Relaxed structures: NaRhO2

Biaxial strain was applied to NaRhO2 in the (0001) plane. Positive strain is tensile. The atoms and the rest of the lattice relaxed, so that the only stress is the imposed one.

NaRhO2 (R-3m), +1.5% biaxial strain in the (0001) plane, relaxed in PBEsol (VASP):
{"group": "R-3m", "cell": {"a": 3.169, "c": 15.029}, "sites": [["Na", "3a", 0, 0, 0], ["O", "6c", 0, 0, 0.2311], ["Rh", "3b", 0, 0, 0.5]]}

NaRhO2 (R-3m), +3% biaxial strain in the (0001) plane, relaxed in PBEsol (VASP):
{"group": "R-3m", "cell": {"a": 3.216, "c": 14.84}, "sites": [["Na", "3a", 0, 0, 0], ["O", "6c", 0, 0, 0.2301], ["Rh", "3b", 0, 0, 0.5]]}

NaRhO2 (R-3m), +3% biaxial strain in the (0001) plane, relaxed in r2SCAN (VASP):
{"group": "R-3m", "cell": {"a": 3.215, "c": 14.857}, "sites": [["Na", "3a", 0, 0, 0], ["O", "6c", 0, 0, 0.2324], ["Rh", "3b", 0, 0, 0.5]]}

NaRhO2 (R-3m), +3% biaxial strain in the (0001) plane, other dimensions held, relaxed in PBEsol (VASP):
{"group": "R-3m", "cell": {"a": 3.216, "c": 15.23}, "sites": [["Na", "3a", 0, 0, 0], ["O", "6c", 0, 0, 0.2293], ["Rh", "3b", 0, 0, 0.5]]}
